Monoclinic Mn6Fe3Co2Ni from first principles

This crystal was derived from Mn2FeNi (Cm; itself made from Fe by substitution) by replacing 66.7% of the Ni by Co in an ordered pattern, then rearranging the Co and Ni atoms into a pattern of space group Cc.

We optimised the atoms and lattice with plane-wave r2SCAN in our DFT code, keeping the symmetry. We then ran the hybrid HSE06 (our DFT code) on the result.

Computing times, on virtual CPUs of a shared AMD EPYC server
Method | k-points | One run
r2SCAN (our DFT code) | 6×6×6 | 2.9 min on 4 CPUs
r2SCAN (VASP) | 6×6×6 | not given
r2SCAN (our DFT code, second run) | 6×6×6 | 2.1 min on 4 CPUs
HSE06 (our DFT code) | 6×6×6 | 4.9 min on 16 CPUs
HSEsol (our DFT code) | 6×6×6 | 3.5 min on 16 CPUs
One run is the wall time to compute the 24-atom cell from scratch, at fixed geometry with those k-points, plus any analysis of its bands, orbitals and charges, which differs between methods.

The properties listed below are for a state with no moment on Co, Fe, Mn or Ni. The formation energy's elemental references include antiferromagnetic fcc Mn. HSE06 tends to make a metal's bands too wide and its moments too large, so a GGA is often nearer to measurement. The density of states is a broadened average over interpolated bands, and can be 20% or more from the value at the Fermi level itself. The k-mesh alone can make changes of about 3% in the density of states, so its trend here is hardly resolved.

data_Mn6Fe3Co2Ni
_symmetry_space_group_name_H-M 'Cc'
_symmetry_Int_Tables_number 9
_cell_length_a 8.905
_cell_length_b 7.302
_cell_length_c 8.534
_cell_angle_alpha 90
_cell_angle_beta 118.66
_cell_angle_gamma 90
loop_
_atom_site_label
_atom_site_fract_x
_atom_site_fract_y
_atom_site_fract_z
Mn1 0.1248 0.6654 0.2291
Mn2 0.1207 0.3327 0.2283
Mn3 0.1235 0.0019 0.2287
Mn4 0.3758 0.5002 0.2691
Mn5 0.3778 0.1661 0.27
Mn6 0.3775 0.1667 0.7707
Fe1 0.3747 0.6664 0.0189
Fe2 0.3801 0.3338 0.0233
Fe3 0.3792 0.0001 0.5224
Co1 0.1265 0.4982 0.4791
Co2 0.1264 0.1679 0.4793
Ni1 0.1265 0.1664 0.9797

Property | r2SCAN | HSE06
Formation energy (eV/atom) | 0.466 | n/a
Volume per atom (Å³) | 10.14 | n/a
Density of states within 0.4 eV of E_F (states/eV per atom) | 1.27 | 0.81

It has no band gap in r2SCAN, and the states at the Fermi level are mainly Mn d and Fe d. It has none in HSE06 or HSEsol either. PBEsol in our DFT code disagrees on the formation energy, giving −0.029 eV/atom. The machine-learned potential MACE-MPA-0 disagrees on the formation energy, giving 0.031 eV/atom.

At 0 K, the machine-learned potential MACE-MPA-0 finds no imaginary vibration at the zone centre. In r2SCAN it is unstable against its elements.